Relaxed structures: ScSnTe

In ScSnTe, one Sc atom in 8 was replaced by Ti or In. All runs used one cell of 24 atoms, in which the atoms and the lattice relaxed.

ScSnTe (P4/nmm), relaxed in HSE06:
{"group": "P4/nmm", "origin": 2, "cell": {"a": 4.08, "c": 9.022}, "sites": [["Sc", "2c", 0.25, 0.25, 0.2805], ["Sn", "2a", 0.25, 0.75, 0], ["Te", "2c", 0.25, 0.25, 0.6206]]}

Ti substituting for Sc in ScSnTe (P4/nmm), 1 in 8, relaxed in r2SCAN:
{"group": "I4mm", "cell": {"a": 8.162, "c": 17.906}, "sites": [["Sc", "2a", 0, 0, 0.6375], ["Sc", "4b", 0, 0.5, 0.1398], ["Sc", "8c", 0.2492, 0.2492, 0.361], ["Sn", "8d", 0, 0.2482, 0.0029], ["Sn", "8d", 0, 0.25, 0.4996], ["Te", "2a", 0, 0, 0.3077], ["Te", "2a", 0, 0, 0.8088], ["Te", "4b", 0, 0.5, 0.3129], ["Te", "8c", 0.2447, 0.2447, 0.1879], ["Ti", "2a", 0, 0, 0.135]]}

Ti substituting for Sc in ScSnTe (P4/nmm), 1 in 8, relaxed in PBEsol:
{"group": "I4mm", "cell": {"a": 8.077, "c": 17.533}, "sites": [["Sc", "2a", 0, 0, 0.637], ["Sc", "4b", 0, 0.5, 0.1388], ["Sc", "8c", 0.2496, 0.2496, 0.3619], ["Sn", "8d", 0, 0.2483, 0.0027], ["Sn", "8d", 0, 0.2501, 0.4996], ["Te", "2a", 0, 0, 0.3077], ["Te", "2a", 0, 0, 0.8089], ["Te", "4b", 0, 0.5, 0.3131], ["Te", "8c", 0.2445, 0.2445, 0.1877], ["Ti", "2a", 0, 0, 0.1349]]}

Ti substituting for Sc in ScSnTe (P4/nmm), 1 in 8, relaxed in r2SCAN+SOC:
{"group": "I4mm", "cell": {"a": 8.161, "c": 17.893}, "sites": [["Sc", "2a", 0, 0, 0.6374], ["Sc", "4b", 0, 0.5, 0.1396], ["Sc", "8c", 0.2492, 0.2492, 0.3612], ["Sn", "8d", 0, 0.2481, 0.0029], ["Sn", "8d", 0, 0.2501, 0.4996], ["Te", "2a", 0, 0, 0.3079], ["Te", "2a", 0, 0, 0.8089], ["Te", "4b", 0, 0.5, 0.3129], ["Te", "8c", 0.2447, 0.2447, 0.1878], ["Ti", "2a", 0, 0, 0.1348]]}

Ti substituting for Sc in ScSnTe (P4/nmm), 1 in 8, relaxed in HSE06:
{"group": "I4mm", "cell": {"a": 8.134, "c": 17.809}, "sites": [["Sc", "2a", 0, 0, 0.6375], ["Sc", "4b", 0, 0.5, 0.1405], ["Sc", "8c", 0.2488, 0.2488, 0.3603], ["Sn", "8d", 0, 0.248, 0.0034], ["Sn", "8d", 0, 0.2501, 0.4995], ["Te", "2a", 0, 0, 0.3055], ["Te", "2a", 0, 0, 0.8076], ["Te", "4b", 0, 0.5, 0.3117], ["Te", "8c", 0.2441, 0.2441, 0.189], ["Ti", "2a", 0, 0, 0.136]]}

In substituting for Sc in ScSnTe (P4/nmm), 1 in 8, relaxed in r2SCAN:
{"group": "I4mm", "cell": {"a": 8.267, "c": 18.119}, "sites": [["In", "2a", 0, 0, 0.1426], ["Sc", "2a", 0, 0, 0.639], ["Sc", "4b", 0, 0.5, 0.1414], ["Sc", "8c", 0.2491, 0.2491, 0.8587], ["Sn", "8d", 0, 0.2501, 0.5009], ["Sn", "8d", 0, 0.2539, 0.9962], ["Te", "2a", 0, 0, 0.3149], ["Te", "2a", 0, 0, 0.8159], ["Te", "4b", 0, 0.5, 0.3108], ["Te", "8c", 0.2418, 0.2418, 0.69]]}

In substituting for Sc in ScSnTe (P4/nmm), 1 in 8, relaxed in PBEsol:
{"group": "I4mm", "cell": {"a": 8.19, "c": 17.675}, "sites": [["In", "2a", 0, 0, 0.1424], ["Sc", "2a", 0, 0, 0.6376], ["Sc", "4b", 0, 0.5, 0.1399], ["Sc", "8c", 0.2492, 0.2492, 0.86], ["Sn", "8d", 0, 0.2497, 0.5007], ["Sn", "8d", 0, 0.2537, 0.9966], ["Te", "2a", 0, 0, 0.3157], ["Te", "2a", 0, 0, 0.8154], ["Te", "4b", 0, 0.5, 0.3113], ["Te", "8c", 0.2412, 0.2412, 0.6894]]}

In substituting for Sc in ScSnTe (P4/nmm), 1 in 8, relaxed in r2SCAN+SOC:
{"group": "I4mm", "cell": {"a": 8.266, "c": 18.108}, "sites": [["In", "2a", 0, 0, 0.1425], ["Sc", "2a", 0, 0, 0.6388], ["Sc", "4b", 0, 0.5, 0.1411], ["Sc", "8c", 0.2491, 0.2491, 0.8589], ["Sn", "8d", 0, 0.2501, 0.5009], ["Sn", "8d", 0, 0.2539, 0.9962], ["Te", "2a", 0, 0, 0.3148], ["Te", "2a", 0, 0, 0.8158], ["Te", "4b", 0, 0.5, 0.3108], ["Te", "8c", 0.2418, 0.2418, 0.69]]}

In substituting for Sc in ScSnTe (P4/nmm), 1 in 8, relaxed in HSE06:
{"group": "I4mm", "cell": {"a": 8.238, "c": 18.047}, "sites": [["In", "2a", 0, 0, 0.1423], ["Sc", "2a", 0, 0, 0.6407], ["Sc", "4b", 0, 0.5, 0.1418], ["Sc", "8c", 0.249, 0.249, 0.8581], ["Sn", "8d", 0, 0.2501, 0.5008], ["Sn", "8d", 0, 0.2544, 0.9967], ["Te", "2a", 0, 0, 0.3135], ["Te", "2a", 0, 0, 0.8144], ["Te", "4b", 0, 0.5, 0.3096], ["Te", "8c", 0.2423, 0.2423, 0.6909]]}
